Relaxed structures: SiGe

In SiGe, one Ge atom in 18 (site 3 of 6) was replaced by As or Bi. All runs used one cell of 36 atoms, in which the atoms and the lattice relaxed.

SiGe (Cm), relaxed in PBEsol:
{"group": "Cm", "cell": {"a": 9.559, "b": 3.916, "c": 15.208, "beta": 108.31}, "sites": [["Ge", "2a", 0.0166, 0.5, 0.6685], ["Ge", "2a", 0.1045, 0.5, 0.2123], ["Ge", "2a", 0.1818, 0, 0.0009], ["Ge", "2a", 0.2226, 0.5, 0.4486], ["Ge", "2a", 0.2723, 0, 0.5479], ["Ge", "2a", 0.3933, 0, 0.7896], ["Si", "2a", 0.0576, 0, 0.1175], ["Si", "2a", 0.158, 0, 0.6687], ["Si", "2a", 0.3252, 0.5, 0.0008], ["Si", "2a", 0.3447, 0.5, 0.3306], ["Si", "2a", 0.4411, 0.5, 0.8841], ["Si", "2a", 0.4824, 0, 0.3305]]}

As substituting for Ge (site 3 of 6) in SiGe (Cm), 1 in 18, relaxed in PBEsol:
36
Lattice="4.7756 -5.8952 0.0016 -4.7756 -5.8952 -0.0016 -4.7803 0 -14.4339" pbc="T T T"
Si -4.771 -7.862 -12.766
Si 0.006 -5.895 -12.762
Si -4.771 -3.928 -12.766
Ge -4.763 -9.824 -11.399
Ge -4.765 -5.895 -11.412
Ge -4.763 -1.967 -11.399
Si -3.088 -9.831 -9.656
Ge -1.754 -7.855 -9.657
Ge -6.518 -5.895 -9.66
Si -3.099 -5.895 -9.662
Ge -1.754 -3.935 -9.657
Si -3.088 -1.959 -9.656
Ge 0.008 -7.9 -7.917
Ge -4.765 -5.895 -7.92
Ge 0.008 -3.89 -7.917
Ge -4.76 -7.841 -6.463
As 0.017 -5.895 -6.455
Ge -4.76 -3.949 -6.463
Si -1.725 -9.825 -4.775
Si -3.019 -7.861 -4.776
Si -3.019 -3.93 -4.776
Si -1.725 -1.965 -4.775
Si -1.724 -5.895 -4.726
Si 1.755 -5.895 -4.723
Ge 0.015 -9.837 -3.069
Ge 0.015 -1.953 -3.069
Ge 0.014 -5.895 -3.039
Si 0.012 -7.873 -1.699
Si -4.764 -5.895 -1.696
Si 0.012 -3.917 -1.699
Ge -1.732 -7.862 -0.017
Si 1.675 -7.862 -0.015
Si -3.098 -5.895 -0.018
Ge 3.041 -5.895 -0.015
Ge -1.732 -3.929 -0.017
Si 1.675 -3.929 -0.015

Bi substituting for Ge (site 3 of 6) in SiGe (Cm), 1 in 18, relaxed in PBEsol:
36
Lattice="4.7956 -5.9247 0.002 -4.7956 -5.9247 -0.002 -4.8014 0 -14.5608" pbc="T T T"
Ge -6.547 -7.898 -14.556
Si -3.113 -7.897 -14.553
Ge -6.547 -3.951 -14.556
Si -3.113 -3.953 -14.553
Si -4.792 -7.882 -12.872
Si 0.005 -5.925 -12.94
Si -4.792 -3.967 -12.872
Ge -4.784 -9.895 -11.569
Ge -4.784 -1.954 -11.569
Ge -4.79 -5.925 -11.481
Si -3.104 -9.864 -9.835
Ge -1.764 -7.906 -9.843
Ge -1.764 -3.944 -9.843
Si -3.104 -1.985 -9.835
Ge -6.559 -5.925 -9.73
Si -3.108 -5.925 -9.734
Ge 0.003 -8.123 -8.13
Ge 0.003 -3.726 -8.13
Ge -4.786 -5.925 -7.972
Bi 0.019 -5.925 -6.572
Ge -4.78 -7.851 -6.494
Ge -4.78 -3.998 -6.494
Si -1.704 -9.856 -4.761
Si -3.057 -7.92 -4.763
Si -3.057 -3.93 -4.763
Si -1.704 -1.994 -4.761
Si -1.825 -5.925 -4.601
Si 1.86 -5.925 -4.596
Ge 0.017 -9.847 -3.056
Ge 0.017 -2.002 -3.056
Ge 0.015 -5.925 -3.005
Si 0.012 -7.909 -1.662
Si -4.781 -5.925 -1.735
Si 0.012 -3.94 -1.662
Si -3.109 -5.925 -0.051
Ge 3.055 -5.925 -0.049
